SnPO3 (C2/m)

This crystal was modelled from SnPS3 (C2/m) by replacing S by O.

Method
We optimised the atoms and lattice with plane-wave rev-vdW-DF2 in VASP, keeping the symmetry.

Computing times, on virtual CPUs of a shared server
Method | k-points | One run
rev-vdW-DF2 (VASP) | 5×5×4 | 3.3 min on 4 CPUs
One run is the wall time to compute the 10-atom cell from scratch, at fixed geometry with those k-points, plus any analysis of its bands, orbitals and charges, which differs between methods.

The cell's proportions changed by 34% as it relaxed. A machine-learned potential finds that this structure, once disturbed, distorts and gains at least 104 meV per atom. The formation energy's elemental references include orthorhombic P. In rev-vdW-DF2, the conduction edge lies off the points of symmetry and was only roughly located, which at times puts the electron mass 10% or more off. In rev-vdW-DF2, the valence edge lies off the points of symmetry and was only roughly located, which at times puts the hole mass 10% or more off.

Structure
data_SnPO3
_symmetry_space_group_name_H-M 'C2/m'
_symmetry_Int_Tables_number 12
_cell_length_a 4.967
_cell_length_b 12.574
_cell_length_c 5.614
_cell_angle_alpha 90
_cell_angle_beta 109.02
_cell_angle_gamma 90
loop_
_atom_site_label
_atom_site_fract_x
_atom_site_fract_y
_atom_site_fract_z
P1 0.0651 0 0.1987
O1 0.7514 0 0.2256
O2 0.2208 0.1056 0.2802
Sn1 0 0.3569 0

Sn has 4 O at 2.32 to 2.46 Å; P has 3 O at 1.53 to 1.61 Å.

Properties
Property | rev-vdW-DF2
Band gap (eV) | 1.90
Formation energy (eV/atom) | −1.710
Volume per atom (Å³) | 16.58
Harmonic-mean electron mass (m_e) | 0.537
Harmonic-mean hole mass (m_e) | 1.32

In rev-vdW-DF2 the gap is indirect; the valence edge is mainly O p; the conduction edge is mainly Sn p.